Relaxed structures: CaPbZr2O6

In CaPbZr2O6, every Zr atom was replaced by Ti or Hf. Each began in the structure of CaPbZr2O6, and the atoms and the lattice relaxed within its symmetry.

CaPbTi2O6 (Pmm2), held on the lattice of CaPbZr2O6, relaxed in PBEsol (VASP):
{"group": "Pmm2", "cell": {"a": 4.06, "b": 8.157, "c": 4.289}, "sites": [["Ca", "1a", 0, 0, 0.8306], ["O", "1c", 0.5, 0, 0.5235], ["O", "1d", 0.5, 0.5, 0.508], ["O", "2g", 0, 0.2428, 0.5158], ["O", "2h", 0.5, 0.2257, 0.0235], ["Pb", "1b", 0, 0.5, 0.8257], ["Ti", "2h", 0.5, 0.2395, 0.4266]]}
